Relaxed structures: ScTaO4

In ScTaO4, every Sc atom was replaced by Ga, Y or La. Each began in the structure of ScTaO4, and the atoms and the lattice relaxed within its symmetry.

ScTaO4 (Pnc2), relaxed in r2SCAN:
{"group": "Pnc2", "cell": {"a": 5.141, "b": 4.781, "c": 5.685}, "sites": [["O", "4c", 0.1862, 0.212, 0.2839], ["O", "4c", 0.342, 0.738, 0.562], ["Sc", "2a", 0, 0, 0.9981], ["Ta", "2b", 0.5, 0, 0.3522]]}

YTaO4 (P4/nbm), unstable to distortion according to a learned potential, relaxed in HSE06:
{"group": "P4/nbm", "origin": 2, "cell": {"a": 5.341, "c": 5.078}, "sites": [["O", "8m", 0.0596, 0.5596, 0.74], ["Ta", "2d", 0.25, 0.75, 0.5], ["Y", "2a", 0.25, 0.25, 0]]}

YTaO4 (P4/nbm), unstable to distortion according to a learned potential, relaxed in r2SCAN:
{"group": "P4/nbm", "origin": 2, "cell": {"a": 5.35, "c": 5.082}, "sites": [["O", "8m", 0.0595, 0.5595, 0.7402], ["Ta", "2d", 0.25, 0.75, 0.5], ["Y", "2a", 0.25, 0.25, 0]]}

LaTaO4 (P4/nbm), unstable to distortion according to a learned potential, relaxed in HSE06:
{"group": "P4/nbm", "origin": 2, "cell": {"a": 5.65, "c": 5.21}, "sites": [["La", "2a", 0.25, 0.25, 0], ["O", "8m", 0.0706, 0.5706, 0.7319], ["Ta", "2d", 0.25, 0.75, 0.5]]}

LaTaO4 (P4/nbm), unstable to distortion according to a learned potential, relaxed in PBEsol:
{"group": "P4/nbm", "origin": 2, "cell": {"a": 5.596, "c": 5.202}, "sites": [["La", "2a", 0.25, 0.25, 0], ["O", "8m", 0.0676, 0.5676, 0.7323], ["Ta", "2d", 0.25, 0.75, 0.5]]}

LaTaO4 (P4/nbm), unstable to distortion according to a learned potential, relaxed in r2SCAN:
{"group": "P4/nbm", "origin": 2, "cell": {"a": 5.655, "c": 5.218}, "sites": [["La", "2a", 0.25, 0.25, 0], ["O", "8m", 0.0701, 0.5701, 0.7316], ["Ta", "2d", 0.25, 0.75, 0.5]]}

YTaO4 (Pnc2), held on the lattice of ScTaO4, relaxed in HSE06:
{"group": "Pnc2", "cell": {"a": 5.141, "b": 4.775, "c": 5.678}, "sites": [["O", "4c", 0.2092, 0.1998, 0.2626], ["O", "4c", 0.3277, 0.7322, 0.093], ["Ta", "2b", 0.5, 0, 0.3711], ["Y", "2a", 0, 0, 0.9596]]}

YTaO4 (Pnc2), held on the lattice of ScTaO4, relaxed in PBEsol:
{"group": "Pnc2", "cell": {"a": 5.125, "b": 4.771, "c": 5.665}, "sites": [["O", "4c", 0.2135, 0.2008, 0.2566], ["O", "4c", 0.3189, 0.7267, 0.0997], ["Ta", "2b", 0.5, 0, 0.3764], ["Y", "2a", 0, 0, 0.9531]]}

YTaO4 (Pnc2), held on the lattice of ScTaO4, relaxed in r2SCAN:
{"group": "Pnc2", "cell": {"a": 5.141, "b": 4.781, "c": 5.686}, "sites": [["O", "4c", 0.2129, 0.1995, 0.2589], ["O", "4c", 0.3215, 0.7273, 0.0972], ["Ta", "2b", 0.5, 0, 0.3758], ["Y", "2a", 0, 0, 0.954]]}
